Relaxed structures from a DFT study of interstitial Ta in PbS (Fm-3m)

They can include metastable forms and reference structures, such as a clean host or a free molecule. Learned potentials proposed many of the starting structures, and made any amorphous part.

A periodic cell (Pb27S27Ta, charge +3), relaxed in r2SCAN+rVV10:
55
Lattice="8.9129 0 -8.9129 0 8.9129 -8.9129 8.9129 8.9129 0" pbc="T T T"
S 8.913 8.91 -14.853
Pb 14.862 17.779 -14.865
S 12.018 12.095 -14.736
S 14.715 14.63 -14.695
Ta 13.251 13.436 -13.262
S 14.732 12.098 -12.037
S 11.976 14.808 -11.959
S 9.026 5.948 -11.908
S 11.938 8.805 -11.927
Pb 8.925 8.913 -11.883
S 5.965 9.043 -11.901
S 8.844 11.9 -11.899
Pb 11.543 11.517 -11.55
Pb 6.296 6.304 -11.52
S 11.922 5.944 -9.017
S 5.946 11.857 -8.992
Pb 5.982 2.929 -8.851
S 8.922 3.009 -8.927
Pb 2.969 5.939 -8.865
Pb 8.912 5.987 -8.911
S 2.986 8.93 -8.936
Pb 5.948 8.89 -8.91
Pb 11.886 8.909 -8.932
S 14.853 8.926 -8.911
S 8.912 8.961 -8.908
Pb 8.921 11.897 -8.914
S 11.893 11.893 -8.856
Pb 5.961 14.851 -8.894
S 8.938 14.858 -8.929
Pb 8.919 17.8 -8.927
S 5.935 5.921 -8.789
Pb 11.523 6.296 -6.293
Pb 6.266 11.582 -6.248
S 5.993 2.804 -5.997
Pb 8.841 2.919 -5.976
Pb 2.983 2.981 -5.951
S 2.863 6.026 -6.019
Pb 2.935 8.839 -5.978
S 11.9 9.032 -5.973
S 9.002 11.844 -5.965
Pb 8.896 14.846 -5.959
Pb 5.904 5.894 -5.908
S 8.79 5.912 -5.925
S 5.947 8.787 -5.949
Pb 8.906 8.89 -5.945
Pb 2.965 0.037 -2.978
Pb 5.952 2.983 -2.977
Pb 2.992 5.92 -2.995
Pb 8.867 5.94 -2.972
S 8.941 8.93 -2.988
S 2.939 2.882 -2.947
Pb 0.04 2.953 -2.947
S 6.022 6.041 -2.861
Pb 5.974 8.861 -2.945
Pb 2.946 2.947 -0.061

A periodic cell (Pb27S27Ta, charge +1), relaxed in r2SCAN+rVV10:
55
Lattice="8.9129 0 -8.9129 0 8.9129 -8.9129 8.9129 8.9129 0" pbc="T T T"
Pb 14.877 14.856 -17.776
Pb 17.777 14.856 -14.866
Pb 14.874 17.757 -14.897
S 8.906 8.901 -14.83
S 11.953 11.933 -14.734
S 14.544 14.39 -14.644
Ta 12.92 13.23 -12.985
S 12.079 8.693 -12.07
S 8.674 12.045 -11.986
S 14.729 11.999 -12.041
Pb 8.923 3 -11.868
S 9.051 6.056 -11.87
S 6.044 9.018 -11.879
Pb 8.941 8.988 -11.856
S 11.851 14.862 -11.82
Pb 6.268 6.211 -11.686
Pb 11.368 11.356 -11.407
S 11.974 6.029 -9.091
S 2.983 8.961 -8.991
S 6.003 11.903 -9.036
Pb 5.985 2.933 -8.876
S 8.943 2.942 -8.942
Pb 11.89 2.989 -8.909
S 6.02 5.94 -8.857
Pb 8.935 5.934 -8.878
Pb 0.032 8.922 -8.93
Pb 5.953 8.901 -8.897
S 8.875 8.871 -8.859
S 14.84 8.92 -8.91
Pb 11.864 8.98 -8.938
Pb 8.95 11.874 -8.924
S 8.985 14.806 -8.935
Pb 2.968 5.971 -8.803
S 11.994 12.01 -8.678
Pb 11.642 6.151 -6.252
Pb 6.161 11.647 -6.157
S 6.033 2.701 -6.065
Pb 8.859 2.935 -5.978
S 2.759 6.016 -6.004
Pb 2.959 8.86 -5.978
S 11.9 8.96 -6.022
S 9.027 11.871 -6.01
Pb 2.985 3.013 -5.878
Pb 5.926 5.874 -5.913
S 8.759 5.912 -5.932
S 5.936 8.63 -5.936
Pb 8.905 8.888 -5.948
Pb 2.942 0.119 -2.951
Pb 5.877 3.021 -2.987
Pb 3.059 5.872 -3.029
Pb 8.82 5.981 -2.951
Pb 5.962 8.889 -2.986
S 8.992 8.991 -2.974
S 2.847 2.898 -2.835
S 6.014 6.05 -2.82

A periodic cell (Pb27S27Ta, charge +1, atomic moments summing to 1.1 μB), relaxed in r2SCAN+rVV10:
55
Lattice="8.9129 0 -8.9129 0 8.9129 -8.9129 8.9129 8.9129 0" pbc="T T T"
Pb 14.875 14.849 -17.769
Pb 17.759 14.847 -14.882
Pb 14.858 17.734 -14.867
S 8.929 8.907 -14.828
S 11.946 11.996 -14.723
S 14.621 14.467 -14.611
Ta 12.985 13.28 -12.988
S 12.093 8.661 -12.076
S 8.685 12.013 -11.993
Pb 8.907 2.992 -11.888
S 9.073 6.012 -11.942
S 6.03 9.018 -11.907
Pb 8.956 8.978 -11.871
S 14.725 12.021 -11.932
S 11.858 14.872 -11.817
Pb 6.273 6.189 -11.622
Pb 11.407 11.351 -11.424
S 8.969 2.973 -8.961
S 11.939 6.015 -9.045
S 2.975 8.964 -8.979
Pb 11.854 8.981 -8.978
S 6.013 11.863 -8.993
Pb 8.941 11.858 -8.955
S 8.967 14.829 -8.959
Pb 5.968 2.925 -8.86
Pb 11.881 2.98 -8.911
Pb 8.908 5.933 -8.92
Pb 5.936 8.886 -8.9
S 8.874 8.899 -8.87
S 14.832 8.915 -8.923
S 5.964 5.915 -8.777
Pb 2.967 5.962 -8.791
S 12 12.006 -8.693
Pb 11.625 6.197 -6.275
Pb 6.156 11.671 -6.164
S 6.01 2.731 -6.005
Pb 8.859 2.925 -5.98
S 8.79 5.912 -5.969
S 2.815 6.018 -5.988
S 5.966 8.712 -5.962
Pb 2.949 8.864 -5.984
S 11.912 9.005 -6.029
S 8.995 11.862 -6.008
Pb 2.981 2.988 -5.906
Pb 5.901 5.885 -5.898
Pb 8.889 8.889 -5.949
Pb 2.952 0.1 -2.967
Pb 5.89 2.992 -2.987
Pb 3.036 5.866 -3.033
Pb 8.802 5.968 -2.979
Pb 5.979 8.868 -2.963
S 8.989 8.969 -2.968
S 2.852 2.874 -2.855
S 6.011 6.031 -2.806
Pb 8.924 8.898 -0.029

A periodic cell (Pb27S27Ta, charge +5), relaxed in r2SCAN+rVV10:
55
Lattice="8.9129 0 -8.9129 0 8.9129 -8.9129 8.9129 8.9129 0" pbc="T T T"
S 8.895 8.907 -14.847
S 12.013 12.087 -14.734
S 14.7 14.709 -14.703
Ta 13.37 13.361 -13.37
S 14.733 12.093 -12.005
S 12.042 14.71 -12.034
S 9.003 5.929 -11.896
S 11.891 8.813 -11.893
Pb 8.922 8.911 -11.884
S 5.956 9.033 -11.87
Pb 5.958 11.887 -11.865
S 8.873 11.888 -11.883
Pb 11.565 11.526 -11.569
Pb 6.287 6.304 -11.543
S 11.898 5.926 -8.997
S 8.912 2.957 -8.914
Pb 8.913 5.939 -8.912
Pb 2.938 5.961 -8.871
S 2.98 8.905 -8.933
Pb 5.942 8.911 -8.905
S 8.911 8.887 -8.916
Pb 11.888 8.91 -8.922
S 14.843 8.909 -8.894
S 5.941 11.887 -8.949
Pb 8.911 11.892 -8.912
S 11.881 11.882 -8.879
S 8.915 14.827 -8.912
Pb 8.914 17.806 -8.913
Pb 5.97 2.934 -8.849
S 5.928 5.928 -8.828
Pb 11.542 6.3 -6.282
Pb 6.261 11.526 -6.261
S 5.977 2.894 -5.978
Pb 8.843 2.93 -5.972
Pb 0.041 5.962 -5.976
S 2.897 6.031 -6.013
Pb 2.936 8.86 -5.975
S 11.867 9.025 -5.96
Pb 11.863 11.883 -5.962
Pb 5.952 0.027 -5.949
Pb 5.936 5.938 -5.938
S 8.826 5.928 -5.929
S 5.934 8.814 -5.934
Pb 8.905 8.91 -5.939
S 8.949 11.883 -5.945
Pb 2.965 0.029 -2.962
Pb 2.977 5.938 -2.976
S 8.931 8.911 -2.983
Pb 0.066 2.935 -2.945
S 2.933 2.896 -2.939
S 6.019 6.039 -2.899
Pb 8.874 5.967 -2.935
Pb 5.976 8.869 -2.938
Pb 2.941 2.93 -0.072
Pb 5.979 5.964 -0.04

A periodic cell (Pb27S27Ta, charge +2, atomic moments summing to 0.6 μB), relaxed in r2SCAN+rVV10:
55
Lattice="8.9129 0 -8.9129 0 8.9129 -8.9129 8.9129 8.9129 0" pbc="T T T"
Pb 14.87 14.852 -17.772
Pb 17.772 14.857 -14.866
Pb 14.876 17.756 -14.882
S 8.914 8.897 -14.828
S 11.948 11.977 -14.748
S 14.623 14.415 -14.649
Ta 12.981 13.227 -13.001
S 12.081 8.674 -12.05
S 14.74 11.996 -11.97
S 8.686 12.053 -11.983
Pb 8.917 2.986 -11.873
S 9.025 6.048 -11.894
S 6.04 9.016 -11.892
Pb 8.945 8.992 -11.853
S 11.867 14.833 -11.843
Pb 6.253 6.221 -11.685
Pb 11.378 11.351 -11.405
S 11.922 6.033 -9.019
S 2.978 8.965 -8.977
S 5.998 11.881 -9.002
Pb 5.97 2.926 -8.869
S 8.944 2.964 -8.944
Pb 11.875 2.976 -8.916
Pb 8.905 5.94 -8.901
Pb 5.947 8.893 -8.903
S 8.874 8.872 -8.868
S 14.831 8.906 -8.912
Pb 11.858 8.979 -8.948
Pb 8.939 11.862 -8.932
S 8.951 14.815 -8.934
S 5.978 5.925 -8.85
Pb 2.957 5.97 -8.812
S 11.983 12.025 -8.711
Pb 11.672 6.204 -6.247
Pb 6.184 11.641 -6.18
S 6.006 2.718 -6.019
Pb 8.86 2.927 -5.97
S 8.827 5.916 -5.957
S 2.823 6.011 -5.981
S 5.951 8.669 -5.954
Pb 2.96 8.869 -5.965
S 11.896 8.992 -6.028
S 8.997 11.869 -6.002
Pb 2.979 2.993 -5.911
Pb 5.935 5.876 -5.929
Pb 8.899 8.892 -5.946
Pb 5.901 3.002 -2.983
Pb 3.014 5.893 -3.007
Pb 8.816 5.977 -2.955
Pb 5.971 8.877 -2.969
S 8.995 8.979 -2.979
Pb 2.945 0.098 -2.949
S 2.874 2.89 -2.882
S 5.991 6.026 -2.838
Pb 0.017 0.006 -0.019

A periodic cell (Pb27S27Ta, charge +2, atomic moments summing to 1.7 μB), relaxed in r2SCAN+rVV10:
55
Lattice="8.9129 0 -8.9129 0 8.9129 -8.9129 8.9129 8.9129 0" pbc="T T T"
Pb 14.842 17.76 -14.86
S 8.946 8.901 -14.849
S 12.005 12.056 -14.747
S 14.707 14.617 -14.721
Ta 13.112 13.563 -13.169
S 14.715 12.128 -11.99
S 9.098 5.934 -11.915
S 11.945 8.742 -11.916
Pb 8.914 8.906 -11.912
S 5.985 9.039 -11.913
S 8.839 11.89 -11.894
S 11.859 14.923 -11.84
Pb 6.303 6.179 -11.592
Pb 11.606 11.498 -11.62
S 11.976 5.941 -9.058
Pb 11.895 8.909 -8.958
S 5.986 11.854 -8.989
Pb 5.961 2.939 -8.88
S 8.942 2.99 -8.926
Pb 8.911 5.947 -8.929
S 3.01 8.909 -8.929
Pb 5.946 8.896 -8.919
S 8.937 8.93 -8.916
S 14.879 8.909 -8.919
Pb 8.921 11.886 -8.925
S 11.92 11.89 -8.852
S 8.979 14.847 -8.936
Pb 5.952 14.855 -8.901
Pb 8.917 17.8 -8.94
S 5.98 5.906 -8.784
Pb 2.967 5.954 -8.802
Pb 11.532 6.224 -6.322
Pb 6.17 11.671 -6.177
S 5.991 2.811 -5.991
Pb 8.875 2.933 -5.958
S 2.865 6.051 -5.983
S 5.976 8.781 -5.959
Pb 2.938 8.919 -5.991
Pb 8.871 8.898 -5.958
S 11.943 9.018 -5.958
S 8.988 11.847 -5.958
Pb 11.889 11.879 -5.958
Pb 8.9 14.855 -5.966
Pb 5.897 5.892 -5.91
S 8.765 5.896 -5.927
Pb 3.05 5.849 -3.054
Pb 2.954 0.078 -2.982
Pb 0.014 2.963 -2.96
Pb 5.933 2.968 -2.986
Pb 8.804 5.952 -2.983
Pb 5.96 8.915 -2.962
S 8.955 8.91 -2.979
S 2.922 2.901 -2.933
S 6.007 6.083 -2.857
Pb 2.955 2.954 -0.005

A periodic cell (Pb27S27Ta, charge +4, atomic moments summing to 0.4 μB), relaxed in r2SCAN+rVV10:
55
Lattice="8.9129 0 -8.9129 0 8.9129 -8.9129 8.9129 8.9129 0" pbc="T T T"
S 8.9 8.914 -14.849
S 12.021 12.103 -14.72
S 14.725 14.727 -14.719
Ta 13.376 13.417 -13.358
S 14.724 12.091 -12.011
S 12.023 14.733 -12.009
S 9.032 5.932 -11.907
S 11.898 8.812 -11.895
Pb 8.923 8.903 -11.889
S 5.947 9.041 -11.877
Pb 5.956 11.895 -11.877
S 8.861 11.879 -11.884
Pb 11.563 11.538 -11.571
Pb 6.302 6.293 -11.526
S 11.904 5.928 -9.015
S 5.943 11.875 -8.964
S 8.911 2.979 -8.916
Pb 2.95 5.948 -8.888
Pb 8.911 5.96 -8.916
S 2.978 8.918 -8.931
Pb 5.935 8.899 -8.903
S 8.915 8.933 -8.91
Pb 11.889 8.898 -8.93
S 14.854 8.922 -8.897
Pb 8.915 11.901 -8.912
S 11.88 11.872 -8.867
S 8.918 14.848 -8.913
Pb 8.909 17.801 -8.917
Pb 5.975 2.933 -8.844
S 5.922 5.927 -8.798
Pb 11.529 6.285 -6.297
Pb 6.257 11.53 -6.26
Pb 5.946 0.016 -5.956
S 5.973 2.87 -5.974
Pb 8.839 2.928 -5.974
Pb 0.025 5.947 -5.965
S 2.885 6.032 -6.025
Pb 2.928 8.855 -5.985
S 11.875 9.028 -5.952
Pb 11.874 11.885 -5.96
Pb 5.921 5.912 -5.922
S 8.808 5.927 -5.923
S 5.933 8.805 -5.928
Pb 8.895 8.9 -5.939
S 8.962 11.869 -5.948
Pb 2.958 0.01 -2.969
Pb 2.995 5.921 -2.989
Pb 8.888 5.949 -2.951
S 8.93 8.923 -2.975
Pb 0.061 2.937 -2.94
S 2.937 2.871 -2.942
S 6.034 6.041 -2.886
Pb 5.974 8.86 -2.94
Pb 2.935 2.933 -0.066
Pb 5.961 5.952 -0.028

A periodic cell (Pb64S64Ta, charge +3), relaxed in r2SCAN+rVV10:
129
Lattice="-11.8838 0 11.8838 0 11.8838 11.8838 -11.8838 11.8838 0" pbc="T T T"
Pb -5.941 5.966 0.056
Pb -8.915 8.941 0.133
S -5.929 5.95 2.899
S -8.903 8.93 2.946
Pb -2.97 0.01 2.979
Pb -5.919 2.967 2.961
S -2.963 2.979 2.973
Pb -8.91 5.955 3.037
Pb -11.91 8.944 2.978
Pb -5.929 8.934 3.017
S -11.89 11.902 2.97
Pb -8.914 3.04 5.945
S -2.997 5.943 5.937
Pb -8.935 8.919 5.943
Pb -3.007 8.937 5.947
Pb -11.914 11.896 5.933
Pb -5.928 11.869 5.948
Pb -8.917 14.736 5.947
Pb -14.848 14.845 5.929
Pb -5.939 0.054 5.966
S -5.931 2.924 5.952
Pb -11.842 5.962 5.957
S -8.885 5.996 6.023
Pb -5.95 5.954 5.959
Pb -0.141 5.963 5.957
Pb -14.85 8.916 5.97
S -11.944 8.911 5.979
S -5.982 8.888 6.024
S -14.852 11.877 5.956
S -8.904 11.9 5.958
S -11.875 14.859 5.961
S -8.889 8.868 8.846
S -8.875 14.693 8.847
Pb -8.918 0.137 8.915
Pb -11.908 2.985 8.935
S -8.897 2.97 8.897
Pb -5.926 3.018 8.924
Pb -14.851 5.964 8.902
S -11.945 5.981 8.902
Pb -8.936 5.958 8.909
S -5.976 5.998 8.869
Pb -2.996 5.95 8.923
Pb -11.839 8.924 8.919
Pb -5.947 8.926 8.926
S -2.999 8.935 8.928
Pb -0.138 8.918 8.907
S -14.762 8.952 8.944
Pb -8.915 11.835 8.919
S -11.87 11.913 8.908
S -17.807 11.973 8.923
Pb -14.791 11.968 8.924
S -5.929 11.96 8.919
Pb -11.923 14.817 8.914
Pb -5.94 14.818 8.908
S -14.835 14.885 8.912
S -11.961 17.871 8.903
Pb -17.505 9.168 9.177
Pb -9.193 17.418 9.352
Pb -8.918 8.934 11.829
Pb -11.887 0.015 11.89
Pb -14.853 2.985 11.889
S -11.89 2.984 11.896
Pb -8.93 2.968 11.9
Pb -11.915 5.94 11.892
S -14.854 5.964 11.871
S -8.907 5.958 11.919
Pb -5.93 5.953 11.866
S -11.866 8.922 11.909
S -20.79 11.908 11.901
Pb -17.827 11.948 11.944
S -14.848 11.904 11.896
Pb -11.899 11.912 11.904
S -8.903 11.914 11.913
Pb -5.92 11.914 11.914
S -2.967 11.9 11.895
Pb -8.915 14.805 11.948
S -17.828 14.879 11.889
Pb -14.841 14.855 11.904
S -11.887 14.866 11.899
S -5.952 14.883 11.888
S -14.845 17.848 11.87
Pb -11.934 17.848 11.946
Pb -14.851 20.831 11.918
S -11.875 20.804 11.902
S -17.803 8.939 12.01
Pb -14.794 8.93 11.965
S -5.936 8.932 11.984
S -8.886 17.905 12.07
Pb -8.916 5.94 14.732
S -8.883 8.882 14.697
Pb -14.85 5.93 14.837
Pb -11.931 8.919 14.807
Pb -5.939 8.911 14.827
Pb -20.817 11.91 14.843
Pb -14.841 11.909 14.849
Pb -8.914 11.966 14.794
Pb -17.826 14.823 14.815
S -20.787 14.859 14.837
Pb -11.895 14.857 14.849
S -8.903 14.861 14.83
S -17.799 17.833 14.762
Pb -14.79 17.833 14.789
Pb -11.882 2.983 14.859
S -11.871 5.964 14.851
S -14.842 8.917 14.878
S -17.828 11.89 14.867
S -11.885 11.904 14.852
S -5.95 11.886 14.868
S -14.848 14.862 14.857
S -11.864 17.847 14.858
S -14.851 20.799 14.874
Pb -9.191 9.329 17.414
Pb -17.498 17.602 17.587
S -14.843 11.878 17.84
Pb -11.936 11.953 17.837
S -17.809 14.795 17.83
Pb -14.794 14.797 17.83
S -11.871 14.863 17.841
S -14.754 17.808 17.799
S -11.963 8.91 17.854
S -8.888 12.046 17.884
S -20.864 17.909 17.923
S -18.006 20.603 18.102
Ta -19.741 19.317 19.334
S -17.99 18.046 20.539
S -20.87 20.73 20.736
Pb -14.847 11.919 20.826
S -11.872 11.916 20.789
S -14.843 14.882 20.794

A periodic cell (Pb64S64Ta, charge +4, atomic moments summing to 0.6 μB), relaxed in r2SCAN+rVV10:
129
Lattice="-11.8838 0 11.8838 0 11.8838 11.8838 -11.8838 11.8838 0" pbc="T T T"
Pb -5.951 5.949 0.067
Pb -8.898 8.938 0.055
S -5.933 5.953 2.939
S -8.915 8.935 2.927
Pb -2.973 0.017 2.975
Pb -5.924 2.98 2.965
S -2.975 2.988 2.976
Pb -8.918 5.953 3.006
Pb -5.933 8.932 3.018
Pb -11.902 8.952 2.956
S -11.885 11.901 2.971
Pb -5.942 0.097 5.942
Pb -8.925 3.03 5.932
S -5.942 2.96 5.942
Pb -2.961 2.981 5.925
Pb -5.933 5.949 5.936
Pb -11.849 5.955 5.939
S -2.931 5.955 5.936
S -11.933 8.935 5.943
Pb -8.933 8.939 5.925
Pb -3.016 8.932 5.934
Pb -11.9 11.909 5.921
S -8.917 11.936 5.938
Pb -5.934 11.858 5.937
Pb -8.915 14.794 5.942
S -11.872 14.889 5.947
S -8.881 5.989 5.969
Pb -0.052 5.953 5.953
Pb -14.805 8.938 5.957
S -5.989 8.904 5.982
S -14.871 11.887 5.951
Pb -8.912 0.101 8.915
Pb -11.892 2.98 8.932
S -8.913 2.963 8.915
Pb -5.931 3.029 8.925
Pb -14.789 5.948 8.906
Pb -8.919 5.949 8.921
S -11.917 5.956 8.923
S -5.972 5.982 8.884
Pb -3.007 5.953 8.919
Pb -11.838 8.933 8.921
S -8.871 8.907 8.869
Pb -5.924 8.937 8.933
S -2.928 8.933 8.915
Pb -0.054 8.94 8.901
S -14.772 8.959 8.945
S -11.868 11.887 8.906
Pb -8.919 11.857 8.921
S -5.936 11.929 8.92
S -17.8 11.959 8.94
Pb -14.778 11.97 8.919
Pb -11.95 14.798 8.917
S -8.935 14.813 8.935
Pb -5.939 14.787 8.921
S -14.866 14.887 8.912
S -11.959 17.816 8.952
Pb -17.494 9.243 9.237
Pb -9.237 17.529 9.224
Pb -5.937 5.956 11.848
Pb -8.919 8.933 11.84
Pb -11.884 0.017 11.885
Pb -14.85 2.989 11.893
S -11.882 2.989 11.883
Pb -8.93 2.981 11.895
Pb -11.893 5.938 11.897
S -14.879 5.96 11.863
S -8.922 5.955 11.919
S -11.869 8.923 11.87
S -5.942 8.935 11.926
Pb -2.954 8.949 11.903
S -20.79 11.885 11.868
S -14.851 11.904 11.89
Pb -11.892 11.909 11.893
S -8.906 11.888 11.87
Pb -5.92 11.906 11.902
S -2.97 11.898 11.887
S -17.83 14.888 11.873
Pb -14.843 14.862 11.899
S -11.885 14.867 11.886
S -5.945 14.889 11.872
S -14.876 17.85 11.865
S -11.864 20.81 11.866
Pb -14.783 8.922 11.958
S -17.798 8.959 11.96
Pb -17.82 11.97 11.96
Pb -8.916 14.801 11.951
Pb -11.954 17.843 11.958
S -8.95 17.817 11.951
Pb -14.843 5.936 14.848
Pb -8.901 5.951 14.8
Pb -11.955 8.924 14.786
Pb -5.958 8.939 14.803
S -8.943 8.959 14.769
Pb -20.82 11.907 14.842
Pb -14.847 11.909 14.848
Pb -8.919 11.97 14.783
Pb -17.822 14.797 14.789
Pb -11.898 14.863 14.844
S -17.788 17.814 14.78
Pb -14.783 17.843 14.786
Pb -11.891 2.991 14.852
S -11.861 5.963 14.879
S -14.872 8.923 14.872
S -17.835 11.884 14.872
S -11.889 11.906 14.852
S -5.95 11.885 14.874
S -20.796 14.89 14.869
S -14.856 14.868 14.857
S -8.911 14.888 14.866
S -11.863 17.852 14.877
S -14.878 20.81 14.878
Pb -9.235 9.238 17.501
Pb -17.513 17.53 17.505
S -11.97 8.957 17.801
S -14.868 11.887 17.836
Pb -11.956 11.971 17.822
S -8.934 11.966 17.805
S -17.807 14.811 17.806
Pb -14.788 14.8 17.825
S -11.875 14.888 17.831
S -14.782 17.818 17.791
S -20.656 17.946 17.953
S -17.972 20.722 17.954
Ta -19.3 19.325 19.336
S -17.946 17.933 20.68
S -20.666 20.727 20.664
Pb -14.839 11.905 20.821
S -11.867 11.887 20.791
S -14.868 14.888 20.798

A periodic cell (Pb64S64Ta, charge +2, atomic moments summing to 0.7 μB), relaxed in r2SCAN+rVV10:
129
Lattice="-11.8838 0 11.8838 0 11.8838 11.8838 -11.8838 11.8838 0" pbc="T T T"
Pb -2.975 2.98 0.012
Pb -11.892 11.888 0.019
Pb -5.95 5.965 0.094
Pb -8.901 8.931 0.169
Pb -5.934 2.964 2.969
S -2.972 2.973 2.981
S -5.919 5.934 2.984
Pb -2.964 5.926 2.973
Pb -11.915 8.935 2.983
S -8.927 8.943 3.027
Pb -5.944 8.918 3.011
Pb -14.853 11.894 2.982
S -11.889 11.893 2.98
Pb -8.941 11.911 2.978
Pb -11.887 14.862 2.987
Pb -8.912 5.948 3.067
Pb -8.911 2.995 5.945
S -2.975 5.941 5.929
Pb -14.87 8.924 5.948
Pb -11.907 11.901 5.947
S -8.92 11.871 5.935
Pb -14.841 14.849 5.946
S -5.944 2.908 5.952
Pb -5.953 5.93 5.962
Pb -11.869 5.952 5.957
Pb -0.084 5.964 5.961
S -11.963 8.918 5.968
Pb -8.934 8.91 5.977
S -5.995 8.874 6.006
Pb -3.003 8.918 5.951
Pb -17.828 11.873 5.956
S -14.867 11.88 5.959
Pb -5.949 11.866 5.956
Pb -8.893 14.778 5.961
S -11.871 14.872 5.998
S -8.897 5.936 6.063
S -8.772 14.593 8.78
S -12.152 17.976 8.799
Pb -8.914 0.099 8.924
S -8.868 2.904 8.877
Pb -11.906 2.973 8.939
Pb -5.934 2.993 8.918
Pb -14.806 5.941 8.92
Pb -8.937 5.927 8.942
S -6.057 5.935 8.906
Pb -3.058 5.947 8.921
S -11.97 5.996 8.882
S -8.91 8.807 8.919
S -14.789 8.936 8.929
Pb -11.866 8.916 8.921
Pb -5.971 8.909 8.941
S -3.021 8.943 8.932
Pb -0.162 8.929 8.91
Pb -8.906 11.807 8.916
S -17.823 11.922 8.924
S -11.871 11.944 8.927
S -5.925 11.869 8.929
Pb -2.969 11.91 8.948
Pb -14.792 11.951 8.928
Pb -5.952 14.774 8.903
S -14.809 14.873 8.927
Pb -11.918 14.829 8.96
Pb -17.563 9.144 9.072
Pb -9.522 17.237 9.535
S -11.911 2.955 11.921
Pb -11.906 5.932 11.913
S -14.813 5.954 11.881
Pb -5.947 5.951 11.877
Pb -14.821 8.911 11.946
S -11.893 8.896 11.9
Pb -8.913 8.917 11.874
Pb -17.839 11.923 11.936
S -14.86 11.885 11.897
Pb -11.909 11.886 11.918
S -8.916 11.945 11.882
Pb -5.94 11.899 11.914
S -2.97 11.892 11.9
S -20.793 11.951 11.883
Pb -14.861 14.846 11.911
Pb -8.95 14.827 11.927
Pb -20.813 14.853 11.917
S -17.855 14.862 11.884
S -5.989 14.871 11.882
S -14.814 17.833 11.882
Pb -11.935 17.811 11.942
Pb -14.858 20.815 11.921
S -11.895 20.766 11.904
S -8.873 5.995 11.98
S -17.826 8.933 11.97
S -5.961 8.917 11.972
S -11.944 14.806 11.953
S -8.788 17.977 12.164
Pb -8.912 5.941 14.817
S -11.871 5.953 14.823
Pb -11.938 8.912 14.829
S -8.921 8.938 14.798
Pb -8.922 11.95 14.8
Pb -17.835 14.822 14.824
S -20.794 14.87 14.811
S -8.916 14.873 14.817
S -17.802 17.822 14.801
Pb -14.805 17.827 14.811
S -11.872 17.833 14.825
S -14.868 8.916 14.877
S -17.831 11.878 14.873
Pb -14.85 11.897 14.858
S -11.888 11.886 14.871
S -5.95 11.878 14.876
Pb -11.902 14.845 14.87
S -14.861 14.856 14.872
Pb -17.824 20.806 14.877
S -14.866 20.797 14.873
Pb -9.065 9.142 17.572
Pb -17.594 17.664 17.601
S -11.963 8.936 17.833
S -14.864 11.879 17.84
Pb -11.927 11.924 17.845
S -8.914 11.922 17.831
S -17.803 14.784 17.813
Pb -14.817 14.822 17.843
S -14.793 17.824 17.812
S -11.878 14.863 17.863
S -20.747 17.853 17.985
S -18.037 20.583 18.044
Ta -19.788 19.028 19.803
S -11.874 11.95 20.803
S -14.803 14.869 20.802
S -17.974 17.846 20.761
S -20.882 20.718 20.89
